Relaxed structures: MnPd2Al4

In MnPd2Al4, the spins of the Mn atoms were started parallel, alternating in sign from one plane of Mn to the next, or absent. Indices refer to the conventional cell of the ordered crystal (R-3m). The atoms, the lattice and the sizes of the moments relaxed in each state.

MnPd2Al4 (R-3m), spins ferromagnetic, relaxed in PBEsol:
{"group": "R-3m", "cell": {"a": 4.202, "c": 20.299}, "sites": [["Al", "6c", 0, 0, 0.1274], ["Al", "6c", 0, 0, 0.38], ["Mn", "3a", 0, 0, 0], ["Pd", "6c", 0, 0, 0.2524]]}

MnPd2Al4 (R-3m), spins alternating (0001) planes, relaxed in PBEsol:
{"group": "R-3m", "cell": {"a": 4.2, "c": 20.354}, "sites": [["Al", "6c", 0, 0, 0.1278], ["Al", "6c", 0, 0, 0.3802], ["Mn", "3a", 0, 0, 0], ["Pd", "6c", 0, 0, 0.2525]]}

MnPd2Al4 (started in R-3m), spins alternating (10-10) planes, relaxed in PBEsol:
{"group": "C2/m", "cell": {"a": 7.325, "b": 4.181, "c": 7.234, "beta": 110.67}, "sites": [["Al", "4i", 0.1243, 0, 0.3822], ["Al", "4i", 0.1251, 0.5, 0.8623], ["Mn", "2a", 0, 0, 0], ["Pd", "4i", 0.2428, 0.5, 0.2428]]}

MnPd2Al4 (started in R-3m), spins alternating (10-11) planes, relaxed in PBEsol:
{"group": "C2/m", "cell": {"a": 7.316, "b": 4.187, "c": 7.22, "beta": 110.3}, "sites": [["Al", "4i", 0.1239, 0, 0.3826], ["Al", "4i", 0.125, 0.5, 0.862], ["Mn", "2a", 0, 0, 0], ["Pd", "4i", 0.2424, 0.5, 0.2427]]}

MnPd2Al4 (R-3m), no spin, relaxed in PBEsol:
{"group": "R-3m", "cell": {"a": 4.182, "c": 20.29}, "sites": [["Al", "6c", 0, 0, 0.1262], ["Al", "6c", 0, 0, 0.3772], ["Mn", "3a", 0, 0, 0], ["Pd", "6c", 0, 0, 0.2514]]}
